Cd2PbSiSb4 (I-42m)

This crystal was derived from Cd2SnSiAs4 (I-42m) by replacing Sn by Pb, then replacing As by Sb.

How was it computed?
The geometry is from r2SCAN (VASP, 450 eV cutoff) under symmetry constraints. Values from PBEsol (VASP) and the machine-learned potential PET-OMat-S follow a separate relaxation.

Computing times, on virtual CPUs of a shared Intel Xeon server
Method | k-points | One run
r2SCAN (VASP) | 9×9×9 | not given
r2SCAN (GPAW) | 9×9×9 | 13 min on 8 CPUs
PBEsol (VASP) | 9×9×9 | not given
HSE06 (VASP) | 5×5×5 | not given
PET-OMat-S | n/a | under 1 s on 1 CPU
One run is the wall time to compute the 8-atom cell from scratch, at fixed geometry with those k-points, plus any analysis of its bands, orbitals and charges, which differs between methods.

The density of states is a broadened average over interpolated bands, and can be 20% or more from the value at the Fermi level itself.

Where are the atoms?
data_Cd2PbSiSb4
_symmetry_space_group_name_H-M 'I-42m'
_symmetry_Int_Tables_number 121
_cell_length_a 6.439
_cell_length_b 6.439
_cell_length_c 12.906
_cell_angle_alpha 90
_cell_angle_beta 90
_cell_angle_gamma 90
loop_
_atom_site_label
_atom_site_fract_x
_atom_site_fract_y
_atom_site_fract_z
Si1 0 0 0.5
Sb1 0.275 0.275 0.125
Cd1 0 0.5 0.25
Pb1 0 0 0

What is known of its stability?
At 0 K, PET-OMat-S finds no imaginary vibration in a supercell of 64 atoms. In r2SCAN it is unstable against its elements.

What does the calculation predict?
Property | r2SCAN | PBEsol | PET-OMat-S
Formation energy (eV/atom) | 0.026 | 0.123 | 0.086
Volume per atom (Å³) | 33.44 | 32.76 | 34.53
Bulk modulus (GPa) | n/a | n/a | 37
Density of states at E_F (states/eV per atom) | 0.21 | 0.25 | n/a

It has no band gap in r2SCAN, and the states at the Fermi level are mainly Sb p.